Relaxed structures from a DFT study of Bi on Si's site in SiO2 (P3221)

They can include metastable forms and reference structures, such as a clean host or a free molecule. Learned potentials proposed many of the starting structures, and made any amorphous part.

A periodic cell (BiO108Si53, charge -2, atomic moments summing to 0.7 μB), relaxed in r2SCAN:
162
Lattice="7.3794 -4.2605 -10.8317 0 8.521 -10.8317 7.3794 4.2605 10.8317" pbc="T T T"
O 5.689 3.523 -16.91
O 7.854 5.365 -16.84
Si 6.289 2.174 -16.292
O 7.772 2.368 -15.691
O 7.704 6.528 -14.565
Si 8.775 1.961 -14.487
Si 11.063 6.247 -14.535
Si 6.141 6.453 -14.223
O 8.214 0.605 -13.795
O 10.61 4.929 -13.735
O 5.675 5.021 -13.653
O 11.12 7.452 -13.428
O 8.739 3.119 -13.349
O 5.986 7.591 -13.078
Si 9.649 4.252 -12.651
Si 7.264 -0.007 -12.643
Si 4.74 4.287 -12.563
O 6.302 1.119 -11.989
O 8.685 5.348 -11.968
O 3.73 5.316 -11.853
O 13.049 7.754 -11.616
O 8.204 -0.618 -11.481
O 5.716 3.63 -11.456
O 10.561 3.61 -11.476
O 3.218 7.836 -11.539
O 8.115 7.882 -11.491
Si 6.22 2.24 -10.827
Si 8.641 6.5 -10.843
Si 3.671 6.518 -10.74
O 7.682 2.448 -10.187
O 5.168 6.694 -10.163
O 10.113 6.733 -10.216
O 12.593 5.965 -9.774
O 10.146 1.685 -9.729
O 5.184 1.787 -9.673
O 7.651 6.006 -9.671
O 7.767 -2.399 -9.601
O 2.636 6.093 -9.582
Si 1.038 6.159 -9.228
Si 11.17 6.262 -9.081
Si 6.287 -2.205 -8.996
Si 3.739 2.047 -9.003
Si 8.712 1.959 -9.044
Si 6.197 6.249 -9.011
O 3.61 8.876 -8.863
O 10.693 4.879 -8.398
O 0.461 7.346 -8.38
O 8.213 9.142 -8.397
O 13.077 9.224 -8.374
O 8.199 0.615 -8.332
O 5.704 4.873 -8.332
O 11.264 7.412 -7.954
O 6.274 -1.06 -7.856
O 8.807 3.123 -7.928
O 6.346 7.373 -7.871
O 3.794 3.173 -7.848
Si 9.749 4.24 -7.26
Si 7.223 0.046 -7.168
Si 4.699 4.34 -7.178
Bi 2.05 8.508 -7.223
Si 7.276 8.507 -7.227
Si 12.212 8.509 -7.226
O 11.169 1.05 -6.591
O 6.271 1.241 -6.627
O 13.652 5.283 -6.594
O 8.83 5.394 -6.617
O 3.787 5.526 -6.598
O 6.352 9.639 -6.576
O 11.275 9.616 -6.498
O 0.825 3.617 -6.119
O 10.646 3.578 -6.094
O 8.22 7.869 -6.063
O 3.309 -0.639 -6.042
O 5.603 3.683 -5.999
O 8.088 -0.499 -5.929
O 3.632 8.147 -5.601
Si 3.797 -2.022 -5.365
Si 11.127 2.182 -5.442
Si 1.34 2.272 -5.41
Si 6.189 2.305 -5.414
Si 8.796 6.497 -5.438
Si 3.886 6.617 -5.358
Si 8.427 -1.936 -5.204
O 10.025 -1.856 -4.858
O 5.442 6.45 -4.901
O 12.579 2.439 -4.785
O 7.657 2.55 -4.78
O 10.271 6.743 -4.83
O 5.22 -1.72 -4.674
O 2.783 2.538 -4.739
O 10.098 1.721 -4.28
O 5.18 10.329 -4.283
O 5.225 1.732 -4.245
O 7.891 5.92 -4.228
O 2.891 5.982 -4.196
O 12.706 5.976 -4.227
O 10.123 10.282 -4.229
Si 6.378 6.071 -3.68
Si 3.78 2.001 -3.58
Si 8.65 2.007 -3.622
Si 13.613 1.998 -3.624
Si 11.239 6.255 -3.622
Si 8.65 10.524 -3.607
O 3.201 0.635 -2.966
O 13.11 0.611 -2.988
O 5.848 4.71 -3.004
O 10.683 4.892 -2.958
O 8.057 0.68 -2.936
O 8.124 9.146 -2.949
O 6.343 7.218 -2.552
O 8.803 3.133 -2.473
O 13.686 3.128 -2.47
O 11.27 7.392 -2.475
O 8.69 11.685 -2.492
O 3.909 3.086 -2.387
Si 12.124 -0.038 -1.886
Si 7.145 8.429 -1.874
Si 2.273 -0.004 -1.802
Si 4.862 4.255 -1.81
Si 9.743 4.255 -1.808
Si 7.143 0.081 -1.739
O 5.992 9.446 -1.368
O 11.268 1.12 -1.156
O 3.917 5.434 -1.243
O 1.365 1.136 -1.113
O 6.34 1.293 -1.064
O 8.801 5.379 -1.147
O 10.676 3.615 -0.652
O 8.049 7.829 -0.67
O 5.833 3.794 -0.606
Si 6.138 10.582 -0.219
Si 11.232 2.247 0.002
Si 1.393 2.286 0.033
Si 3.77 6.503 -0.04
Si 8.637 6.495 0.01
Si 6.37 2.434 0.069
O 7.699 10.519 0.133
O 2.885 2.533 0.581
O 12.699 2.518 0.609
O 7.881 2.588 0.618
O 5.205 6.779 0.643
O 10.08 6.778 0.679
O 10.263 1.748 1.204
O 7.635 5.94 1.154
O 5.434 2.047 1.287
Si 3.876 1.884 1.739
Si 8.79 1.996 1.819
Si 6.173 6.188 1.799
O 8.076 8.966 2.297
O 5.58 4.807 2.372
O 10.641 4.908 2.478
O 3.779 2.96 2.991
O 8.832 3.088 3.007
O 6.266 7.236 3.024
Si 4.694 4.148 3.563
Si 9.744 4.249 3.646
Si 7.22 8.436 3.551
O 8.798 5.368 4.305
O 5.712 3.619 4.707
Si 6.206 2.247 5.392
O 7.662 2.49 6.048
O 7.699 6.05 6.576

A periodic cell (BiO48Si23, charge +1), relaxed in HSE06:
72
Lattice="-4.9196 -8.521 0 -9.8392 0 0 0 0 -10.8317" pbc="T T T"
Si -3.614 -6.25 -10.818
Si -6.101 -1.982 -10.816
O -11.962 -5.977 -10.253
O -9.535 -1.895 -10.288
O -6.994 -5.981 -10.205
O -4.654 -1.726 -10.168
O -9.451 -6.673 -9.716
O -2.18 -2.517 -9.712
O -4.541 -6.73 -9.574
O -7.09 -2.493 -9.62
Si -10.925 -6.493 -9.148
Si -8.612 -2.47 -9.119
Si -6.032 -6.454 -8.994
Si -3.613 -2.227 -9.044
O -11.369 -8.022 -8.706
O -9.142 -3.853 -8.502
O -4.127 -3.587 -8.351
O -6.535 -7.835 -8.341
O -3.503 -1.094 -7.908
O -10.964 -5.566 -7.825
O -6.005 -5.311 -7.845
O -8.779 -1.451 -7.821
Bi -12.541 -8.518 -7.219
Si -10.021 -4.376 -7.238
Si -5.104 -4.143 -7.205
Si -2.552 0 -7.221
O -13.7 -7.059 -6.625
O -10.926 -3.21 -6.598
O -6.052 -2.955 -6.623
O -8.421 -7.423 -6.536
O -9.048 -4.932 -6.088
O -1.62 -0.688 -6.099
O -4.225 -4.66 -5.936
O -6.452 -0.499 -5.73
Si -8.532 -6.293 -5.398
Si -10.953 -2.069 -5.449
Si -3.692 -6.043 -5.322
Si -6.009 -2.032 -5.296
O -9.462 -1.794 -4.868
O -12.008 -6.028 -4.824
O -7.099 -6.005 -4.729
O -4.532 -1.86 -4.734
O -9.573 -6.796 -4.275
O -4.613 -6.622 -4.154
O -7.044 -2.55 -4.191
O -2.075 -2.545 -4.238
Si -11.019 -6.539 -3.627
Si -6.103 -6.469 -3.552
Si -8.534 -2.273 -3.624
Si -3.52 -2.314 -3.56
O -11.578 -7.892 -2.968
O -6.545 -7.894 -2.963
O -9.099 -3.644 -3.02
O -4.079 -3.671 -2.897
O -10.93 -5.427 -2.47
O -8.508 -1.135 -2.484
O -6.064 -5.352 -2.395
O -3.478 -1.154 -2.446
Si -10 -4.276 -1.846
Si -5.08 -4.245 -1.763
Si -7.585 0 -1.806
Si -2.558 0 -1.808
O -8.396 -7.362 -1.176
O -10.983 -3.168 -1.215
O -13.429 -7.386 -1.13
O -6.01 -3.092 -1.141
O -9.002 -4.85 -0.709
O -4.182 -4.879 -0.587
O -6.661 -0.628 -0.641
O -1.634 -0.629 -0.648
Si -8.438 -6.21 -0.053
Si -1.185 -2.052 -0.058

A periodic cell (BiO48Si23, net moment 1 μB), relaxed in HSE06:
72
Lattice="-4.9196 -8.521 0 -9.8392 0 0 0 0 -10.8317" pbc="T T T"
Si -13.425 -6.231 -10.811
Si -6.139 -1.995 -10.791
O -11.92 -5.973 -10.287
O -9.526 -1.962 -10.314
O -6.987 -5.95 -10.179
O -4.681 -1.731 -10.168
O -2.203 -2.533 -9.759
O -9.427 -6.713 -9.721
O -4.529 -6.641 -9.56
O -7.117 -2.539 -9.615
Si -10.924 -6.591 -9.172
Si -8.645 -2.526 -9.093
Si -3.615 -2.209 -9.06
Si -6.01 -6.38 -8.958
O -11.398 -8.086 -8.807
O -9.174 -3.963 -8.573
O -6.492 -7.765 -8.299
O -4.108 -3.542 -8.31
O -3.455 -1.04 -7.975
O -10.96 -5.665 -7.834
O -6.015 -5.217 -7.831
O -8.871 -1.585 -7.803
Si -10.027 -4.46 -7.283
Bi -12.648 -8.51 -7.219
Si -5.108 -4.063 -7.16
Si -2.5 0 -7.222
O -13.823 -6.937 -6.63
O -10.935 -3.305 -6.615
O -6.047 -2.863 -6.609
O -8.371 -7.476 -6.47
O -9.028 -4.977 -6.131
O -1.577 -0.76 -6.144
O -4.252 -4.555 -5.868
O -6.478 -0.437 -5.643
Si -10.931 -2.144 -5.486
Si -8.533 -6.311 -5.382
Si -3.731 -5.993 -5.346
Si -6.008 -1.932 -5.274
O -9.452 -1.881 -4.882
O -12.039 -5.992 -4.837
O -7.122 -5.989 -4.68
O -4.51 -1.816 -4.726
O -9.6 -6.79 -4.277
O -2.069 -2.577 -4.266
O -7.003 -2.545 -4.156
O -4.605 -6.55 -4.117
Si -11.059 -6.525 -3.655
Si -8.507 -2.287 -3.631
Si -3.504 -2.31 -3.577
Si -6.093 -6.443 -3.529
O -6.504 -7.887 -2.958
O -9.047 -3.656 -2.994
O -11.607 -7.856 -2.943
O -4.093 -3.646 -2.898
O -10.938 -5.406 -2.504
O -3.42 -1.159 -2.45
O -8.54 -1.113 -2.519
O -6.07 -5.345 -2.354
Si -9.992 -4.287 -1.856
Si -12.535 -8.519 -1.806
Si -5.072 -4.233 -1.755
Si -2.512 -0.001 -1.806
O -10.986 -3.173 -1.251
O -8.341 -7.363 -1.167
O -13.457 -7.401 -1.094
O -6.015 -3.106 -1.117
O -9.017 -4.88 -0.712
O -6.692 -0.663 -0.665
O -4.132 -4.862 -0.611
O -1.59 -0.635 -0.649
Si -11.012 -2.076 -0.076
Si -8.423 -6.215 -0.037

A periodic cell (BiO48Si23, charge -1), relaxed in HSE06:
72
Lattice="-4.9196 -8.521 0 -9.8392 0 0 0 0 -10.8317" pbc="T T T"
Si -8.515 -6.31 -10.827
Si -3.599 -6.209 -10.817
Si -10.934 -1.998 -10.824
O -11.978 -6.005 -10.188
O -4.762 -1.84 -10.206
O -7.155 -5.959 -10.041
O -9.559 -1.812 -10.017
O -7.194 -2.797 -9.853
O -9.596 -6.978 -9.848
O -2.245 -2.499 -9.825
O -4.652 -6.531 -9.638
Si -11.039 -6.802 -9.114
Si -3.643 -2.183 -9.105
Si -8.591 -2.714 -9.043
Si -6.057 -6.249 -8.906
O -9.315 -4.153 -8.791
O -11.7 -8.199 -8.724
O -6.446 -7.622 -8.163
O -4.006 -3.483 -8.238
O -3.475 -0.9 -8.149
O -10.823 -5.893 -7.792
O -6.01 -5.054 -7.82
O -8.431 -2.14 -7.597
Si -9.993 -4.586 -7.378
Bi -13.197 -8.505 -7.28
Si -7.43 -8.512 -7.257
Si -5.081 -3.922 -7.112
O -13.322 -6.374 -6.881
O -10.935 -3.466 -6.67
O -5.92 -2.622 -6.699
O -1.516 -0.89 -6.373
O -8.369 -7.599 -6.344
O -8.917 -5.02 -6.25
O -6.822 -0.311 -5.798
O -4.401 -4.362 -5.704
Si -10.993 -2.256 -5.602
Si -8.566 -6.324 -5.384
Si -3.676 -5.798 -5.441
Si -6.154 -1.7 -5.389
O -9.605 -1.967 -4.844
O -7.188 -6.002 -4.631
O -12.137 -5.698 -4.602
O -4.717 -1.513 -4.644
O -4.659 -6.706 -4.492
O -2.276 -2.525 -4.484
O -9.706 -6.681 -4.312
O -7.09 -2.494 -4.311
Si -6.019 -6.522 -3.663
Si -8.546 -2.293 -3.675
Si -3.626 -2.185 -3.678
Si -11.117 -6.41 -3.592
O -6.418 -7.946 -3.023
O -8.971 -3.674 -2.96
O -4.102 -3.568 -3.009
O -11.644 -7.784 -2.936
O -8.561 -1.091 -2.582
O -5.847 -5.462 -2.47
O -3.344 -1.154 -2.461
O -10.91 -5.37 -2.377
Si -4.989 -4.251 -1.864
Si -7.342 -8.52 -1.833
Si -9.912 -4.266 -1.793
Si -7.635 0 -1.829
O -6.004 -3.171 -1.265
O -8.243 -7.348 -1.207
O -10.787 -3.072 -1.177
O -13.461 -7.422 -1.065
O -8.998 -4.929 -0.659
O -4.025 -4.832 -0.709
O -6.716 -0.744 -0.734
O -1.504 -0.583 -0.644
Si -6.189 -2.111 -0.065

A periodic cell (BiO48Si23, charge -2, net moment 1 μB), relaxed in HSE06:
72
Lattice="-4.9196 -8.521 0 -9.8392 0 0 0 0 -10.8317" pbc="T T T"
Si -13.44 -6.265 -10.81
Si -6.155 -2.064 -10.793
Si -10.933 -1.971 -10.808
O -11.972 -6.005 -10.219
O -7.103 -6.009 -10.151
O -4.741 -1.884 -10.064
O -9.589 -1.742 -9.972
O -7.227 -2.666 -9.776
O -2.241 -2.521 -9.839
O -9.556 -6.849 -9.745
O -4.655 -6.652 -9.666
Si -11.033 -6.709 -9.071
Si -3.604 -2.315 -9.005
Si -6.066 -6.33 -8.949
Si -8.607 -2.567 -8.943
O -9.287 -4.039 -8.724
O -11.604 -8.098 -8.62
O -6.523 -7.714 -8.247
O -3.862 -3.678 -8.228
O -3.419 -1.083 -7.986
O -6.069 -5.109 -7.918
O -10.939 -5.708 -7.79
O -8.501 -2.019 -7.474
Si -10.008 -4.483 -7.34
Si -2.512 -0.022 -7.219
Bi -13.183 -8.393 -7.14
Si -4.858 -4.304 -7.063
O -3.974 -5.937 -6.971
O -5.796 -2.959 -6.734
O -10.906 -3.34 -6.621
O -8.397 -7.552 -6.415
O -8.958 -4.991 -6.217
O -1.513 -0.774 -6.197
O -6.503 -0.504 -6.002
Si -10.924 -2.171 -5.508
Si -5.989 -1.911 -5.531
Si -8.508 -6.303 -5.418
Si -3.669 -5.81 -5.381
O -4.266 -4.291 -5.446
O -7.07 -6.015 -4.759
O -11.992 -5.9 -4.809
O -9.51 -1.898 -4.801
O -4.588 -1.657 -4.705
O -6.987 -2.564 -4.374
O -4.57 -6.666 -4.308
O -2.123 -2.556 -4.34
O -9.546 -6.665 -4.243
Si -8.402 -2.291 -3.699
Si -3.556 -2.258 -3.659
Si -6.011 -6.462 -3.634
Si -11.016 -6.416 -3.641
O -6.469 -7.855 -2.969
O -8.889 -3.645 -2.96
O -11.496 -7.754 -2.892
O -4.026 -3.578 -2.871
O -8.365 -1.109 -2.583
O -10.921 -5.253 -2.519
O -5.96 -5.344 -2.479
O -3.347 -1.15 -2.483
Si -12.423 -8.51 -1.813
Si -7.392 -8.511 -1.82
Si -9.892 -4.222 -1.841
Si -5.018 -4.229 -1.802
O -8.366 -7.406 -1.176
O -5.99 -3.129 -1.167
O -10.73 -3.025 -1.18
O -13.401 -7.438 -1.104
O -9.027 -4.947 -0.704
O -4.1 -4.899 -0.666
O -6.595 -0.68 -0.672
O -1.533 -0.569 -0.643
Si -8.522 -6.301 -0.002

A periodic cell (BiO48Si23, charge -3), relaxed in HSE06:
72
Lattice="-4.9196 -8.521 0 -9.8392 0 0 0 0 -10.8317" pbc="T T T"
Si -8.375 -6.312 -10.8
Si -13.377 -6.245 -10.829
Si -6.129 -2.062 -10.796
Si -10.966 -1.966 -10.752
O -6.91 -6.237 -10.252
O -11.904 -5.93 -10.243
O -4.745 -1.878 -10.015
O -9.643 -1.636 -9.922
O -7.3 -2.533 -9.846
O -2.256 -2.514 -9.763
O -9.486 -6.776 -9.718
O -4.561 -6.706 -9.716
Si -10.972 -6.615 -9.091
Si -8.629 -2.496 -8.937
Si -3.635 -2.361 -8.941
Si -5.933 -6.299 -8.83
O -9.331 -3.968 -8.761
O -11.6 -7.988 -8.625
O -6.29 -4.736 -8.421
O -6.661 -7.741 -8.349
O -3.932 -3.749 -8.249
O -3.466 -1.165 -7.869
O -10.923 -5.637 -7.788
O -8.508 -1.975 -7.478
O -4.984 -6.177 -7.348
Si -9.966 -4.418 -7.344
Si -5.068 -4.453 -7.223
Si -2.53 -0.022 -7.238
Bi -13.121 -8.169 -7.112
O -10.861 -3.313 -6.572
O -5.902 -3.144 -6.581
O -8.405 -7.559 -6.39
O -8.895 -4.972 -6.26
O -1.486 -0.733 -6.212
O -6.639 -0.57 -5.928
O -4.063 -4.599 -5.818
Si -10.912 -2.116 -5.499
Si -6.079 -1.986 -5.501
Si -8.475 -6.28 -5.429
Si -13.285 -6.045 -5.391
O -7.038 -6.011 -4.763
O -4.628 -1.71 -4.776
O -9.519 -1.841 -4.739
O -11.988 -5.66 -4.425
O -2.142 -2.484 -4.35
O -4.531 -6.726 -4.284
O -9.522 -6.6 -4.252
O -7.018 -2.596 -4.28
Si -3.591 -2.232 -3.696
Si -5.971 -6.487 -3.649
Si -8.438 -2.286 -3.632
Si -10.93 -6.395 -3.499
O -6.492 -7.859 -2.968
O -11.414 -7.829 -2.945
O -8.958 -3.632 -2.912
O -4.072 -3.567 -2.944
O -5.936 -5.361 -2.493
O -8.352 -1.113 -2.516
O -3.444 -1.102 -2.539
O -10.728 -5.431 -2.223
Si -12.342 -8.512 -1.823
Si -7.454 -8.5 -1.842
Si -4.998 -4.244 -1.824
Si -9.79 -4.254 -1.68
O -8.424 -7.395 -1.198
O -13.278 -7.404 -1.135
O -5.953 -3.155 -1.142
O -10.697 -3.102 -1.036
O -4.023 -4.889 -0.728
O -6.48 -0.67 -0.711
O -1.622 -0.647 -0.698
O -8.783 -4.876 -0.61

A periodic cell (BiO48Si23, net moment 1 μB), relaxed in HSE06:
72
Lattice="-4.9196 -8.521 0 -9.8392 0 0 0 0 -10.8317" pbc="T T T"
O -11.945 -6.016 -10.279
O -7.049 -5.956 -10.159
O -9.564 -1.87 -10.23
O -4.724 -1.764 -10.192
O -9.483 -6.808 -9.765
O -2.235 -2.53 -9.803
O -7.155 -2.636 -9.73
O -4.576 -6.604 -9.607
Si -10.964 -6.661 -9.165
Si -8.645 -2.595 -9.122
Si -3.637 -2.201 -9.09
Si -6.033 -6.342 -8.962
O -11.478 -8.133 -8.757
O -9.241 -4.029 -8.669
O -6.468 -7.728 -8.271
O -4.092 -3.521 -8.295
O -3.466 -0.996 -8.044
O -10.955 -5.724 -7.837
O -6.031 -5.168 -7.846
O -8.734 -1.803 -7.722
Si -10.041 -4.493 -7.33
Bi -12.794 -8.502 -7.236
Si -7.43 -8.514 -7.247
Si -5.128 -4.014 -7.164
O -13.652 -6.681 -6.789
O -10.949 -3.34 -6.653
O -6.053 -2.789 -6.659
O -8.379 -7.501 -6.454
O -9.01 -4.979 -6.192
O -1.56 -0.785 -6.218
O -4.328 -4.472 -5.819
O -6.55 -0.376 -5.734
Si -10.955 -2.171 -5.532
Si -8.555 -6.303 -5.403
Si -3.728 -5.907 -5.377
Si -6.046 -1.853 -5.33
O -9.495 -1.905 -4.892
O -12.079 -5.874 -4.766
O -7.158 -5.974 -4.682
O -4.561 -1.717 -4.739
O -9.646 -6.748 -4.309
O -4.649 -6.643 -4.278
O -2.126 -2.563 -4.334
O -7.027 -2.493 -4.213
Si -8.523 -2.283 -3.656
Si -11.082 -6.477 -3.641
Si -6.092 -6.482 -3.591
Si -3.546 -2.277 -3.627
O -6.521 -7.917 -3.011
O -11.629 -7.827 -2.961
O -9.014 -3.662 -2.994
O -4.106 -3.641 -2.978
O -8.562 -1.101 -2.553
O -10.927 -5.389 -2.465
O -3.429 -1.17 -2.456
O -5.994 -5.405 -2.402
Si -12.553 -8.515 -1.833
Si -7.444 -8.517 -1.835
Si -9.968 -4.267 -1.845
Si -5.046 -4.246 -1.816
O -10.922 -3.115 -1.255
O -8.345 -7.339 -1.216
O -6.008 -3.123 -1.202
O -13.477 -7.403 -1.113
O -9.027 -4.874 -0.684
O -4.09 -4.843 -0.665
O -6.713 -0.686 -0.703
O -1.607 -0.6 -0.656
Si -1.174 -2.032 -0.071
Si -8.466 -6.239 -0.04
Si -3.6 -6.224 -0.007
Si -6.16 -2.035 -0.026

A periodic cell (BiO48Si23, charge +1), relaxed in DD-RSH-CAM:
72
Lattice="-4.9196 -8.521 0 -9.8392 0 0 0 0 -10.8317" pbc="T T T"
Si -3.632 -6.273 -10.822
Si -6.118 -2.001 -10.814
O -12.02 -5.987 -10.212
O -9.6 -1.917 -10.226
O -7.05 -5.993 -10.15
O -4.717 -1.729 -10.118
O -9.509 -6.65 -9.763
O -2.249 -2.501 -9.77
O -7.145 -2.472 -9.663
O -4.596 -6.716 -9.621
Si -10.945 -6.464 -9.155
Si -8.628 -2.452 -9.106
Si -6.041 -6.427 -8.989
Si -3.63 -2.19 -9.05
O -11.382 -7.96 -8.668
O -9.115 -3.815 -8.46
O -6.517 -7.768 -8.279
O -4.112 -3.51 -8.302
O -3.459 -1.034 -7.973
O -10.934 -5.525 -7.865
O -5.945 -5.269 -7.89
O -8.728 -1.41 -7.849
Bi -12.517 -8.518 -7.219
Si -9.988 -4.386 -7.24
Si -5.07 -4.134 -7.203
Si -2.52 0 -7.221
O -13.648 -7.105 -6.596
O -10.865 -3.252 -6.554
O -6.019 -2.995 -6.58
O -8.377 -7.483 -6.47
O -1.601 -0.755 -6.162
O -9.032 -5.01 -6.139
O -4.198 -4.702 -5.98
O -6.465 -0.561 -5.771
Si -10.962 -2.095 -5.453
Si -8.549 -6.33 -5.392
Si -3.708 -6.065 -5.336
Si -6.028 -2.059 -5.289
O -12.064 -6.049 -4.781
O -9.516 -1.807 -4.822
O -7.168 -6.02 -4.671
O -4.59 -1.879 -4.684
O -9.636 -6.792 -4.324
O -2.13 -2.531 -4.292
O -4.678 -6.602 -4.216
O -7.101 -2.536 -4.23
Si -11.037 -6.519 -3.629
Si -6.117 -6.435 -3.551
Si -3.529 -2.286 -3.565
Si -8.552 -2.249 -3.62
O -9.088 -3.585 -2.966
O -11.57 -7.838 -2.924
O -6.521 -7.825 -2.904
O -4.058 -3.605 -2.846
O -10.888 -5.39 -2.524
O -8.47 -1.092 -2.529
O -3.427 -1.104 -2.506
O -6.02 -5.295 -2.45
Si -9.971 -4.285 -1.845
Si -5.051 -4.235 -1.765
Si -7.561 0 -1.806
Si -2.52 0 -1.808
O -10.94 -3.225 -1.161
O -13.389 -7.427 -1.084
O -8.344 -7.413 -1.112
O -5.968 -3.129 -1.088
O -8.98 -4.916 -0.762
O -6.652 -0.683 -0.687
O -1.608 -0.698 -0.707
O -4.17 -4.937 -0.643
Si -11.039 -2.086 -0.058
Si -8.448 -6.236 -0.047

A periodic cell (BiO48Si23, net moment 1 μB), relaxed in DD-RSH-CAM:
72
Lattice="-4.9196 -8.521 0 -9.8392 0 0 0 0 -10.8317" pbc="T T T"
Si -13.441 -6.257 -10.816
Si -6.151 -2.011 -10.791
O -9.594 -1.988 -10.254
O -11.977 -5.978 -10.248
O -7.04 -5.967 -10.127
O -4.742 -1.729 -10.113
O -9.488 -6.679 -9.767
O -2.274 -2.516 -9.815
O -7.172 -2.519 -9.664
O -4.581 -6.637 -9.609
Si -10.948 -6.563 -9.175
Si -8.657 -2.509 -9.083
Si -3.633 -2.169 -9.063
Si -6.016 -6.36 -8.958
O -11.4 -8.036 -8.778
O -9.148 -3.925 -8.532
O -4.092 -3.462 -8.26
O -6.478 -7.701 -8.24
O -3.407 -0.982 -8.037
O -10.936 -5.621 -7.873
O -5.946 -5.183 -7.876
O -8.824 -1.553 -7.822
Si -9.994 -4.468 -7.282
Bi -12.607 -8.512 -7.227
Si -5.076 -4.055 -7.161
Si -2.467 0 -7.222
O -13.781 -6.972 -6.604
O -10.867 -3.34 -6.568
O -6.023 -2.908 -6.571
O -8.321 -7.535 -6.407
O -9.011 -5.058 -6.181
O -1.563 -0.825 -6.205
O -4.227 -4.592 -5.909
O -6.486 -0.49 -5.678
Si -10.939 -2.164 -5.487
Si -8.55 -6.351 -5.379
Si -3.746 -6.009 -5.352
Si -6.034 -1.96 -5.273
O -12.093 -6.012 -4.788
O -9.506 -1.884 -4.832
O -4.574 -1.847 -4.679
O -7.194 -6.005 -4.623
O -9.662 -6.792 -4.331
O -2.125 -2.558 -4.319
O -4.674 -6.521 -4.172
O -7.061 -2.538 -4.196
Si -11.071 -6.508 -3.654
Si -8.524 -2.26 -3.626
Si -3.517 -2.286 -3.584
Si -6.116 -6.409 -3.527
O -11.594 -7.803 -2.898
O -6.487 -7.82 -2.901
O -9.041 -3.589 -2.938
O -4.069 -3.588 -2.85
O -10.884 -5.373 -2.557
O -8.497 -1.071 -2.561
O -3.372 -1.114 -2.511
O -6.041 -5.287 -2.405
Si -9.962 -4.292 -1.853
Si -12.507 -8.519 -1.806
Si -5.043 -4.227 -1.758
Si -2.481 -0.002 -1.806
O -10.953 -3.232 -1.198
O -13.414 -7.443 -1.053
O -8.292 -7.409 -1.105
O -5.96 -3.139 -1.063
O -8.991 -4.937 -0.763
O -4.125 -4.929 -0.668
O -6.679 -0.715 -0.712
O -1.571 -0.703 -0.707
Si -11.032 -2.11 -0.075
Si -8.433 -6.238 -0.031

A periodic cell (BiO48Si23, charge -1), relaxed in DD-RSH-CAM:
72
Lattice="-4.9196 -8.521 0 -9.8392 0 0 0 0 -10.8317" pbc="T T T"
Si -8.523 -6.35 -10.79
Si -10.98 -2.054 -10.822
O -12.047 -6.022 -10.185
O -4.886 -1.819 -10.078
O -7.314 -2.812 -10.02
O -9.673 -6.946 -9.876
O -7.22 -6.014 -9.937
O -2.368 -2.468 -9.909
O -9.674 -1.838 -9.948
O -4.71 -6.534 -9.696
Si -11.088 -6.77 -9.125
Si -8.604 -2.696 -9.083
Si -3.678 -2.11 -9.091
Si -6.05 -6.241 -8.888
O -9.283 -4.115 -8.758
O -11.74 -8.134 -8.683
O -3.401 -0.799 -8.231
O -3.969 -3.35 -8.146
O -6.401 -7.545 -8.046
O -10.846 -5.825 -7.863
O -5.892 -5.018 -7.878
O -8.29 -2.079 -7.705
Si -9.958 -4.608 -7.394
Bi -13.189 -8.502 -7.252
Si -7.378 -8.512 -7.249
Si -5.044 -3.9 -7.101
O -13.18 -6.415 -6.781
O -10.814 -3.495 -6.618
O -5.944 -2.69 -6.635
O -1.485 -0.967 -6.46
O -8.309 -7.699 -6.261
O -8.882 -5.151 -6.346
O -6.832 -0.378 -5.816
O -4.37 -4.39 -5.737
Si -10.979 -2.27 -5.613
Si -8.602 -6.393 -5.4
Si -3.687 -5.807 -5.407
Si -6.184 -1.743 -5.373
O -9.647 -1.971 -4.794
O -4.772 -6.672 -4.569
O -7.305 -6.036 -4.562
O -2.317 -2.497 -4.573
O -4.77 -1.568 -4.623
O -9.824 -6.687 -4.431
O -12.256 -5.694 -4.442
O -7.145 -2.491 -4.315
Si -6.063 -6.46 -3.673
Si -8.566 -2.263 -3.656
Si -3.614 -2.159 -3.712
Si -11.135 -6.402 -3.578
O -4.015 -3.509 -2.975
O -6.383 -7.829 -2.93
O -11.626 -7.75 -2.887
O -8.966 -3.589 -2.874
O -5.837 -5.325 -2.59
O -3.291 -1.073 -2.579
O -8.532 -1.038 -2.625
O -10.787 -5.385 -2.409
Si -4.931 -4.223 -1.9
Si -12.537 -8.519 -1.831
Si -7.308 -8.517 -1.836
Si -9.855 -4.292 -1.758
O -5.872 -3.144 -1.241
O -8.203 -7.429 -1.098
O -10.768 -3.197 -1.068
O -13.443 -7.473 -1.036
O -4.031 -4.922 -0.791
O -6.712 -0.776 -0.778
O -8.928 -4.995 -0.685
O -1.474 -0.691 -0.739
Si -6.208 -2.114 -0.08
Si -3.631 -6.247 -0.007
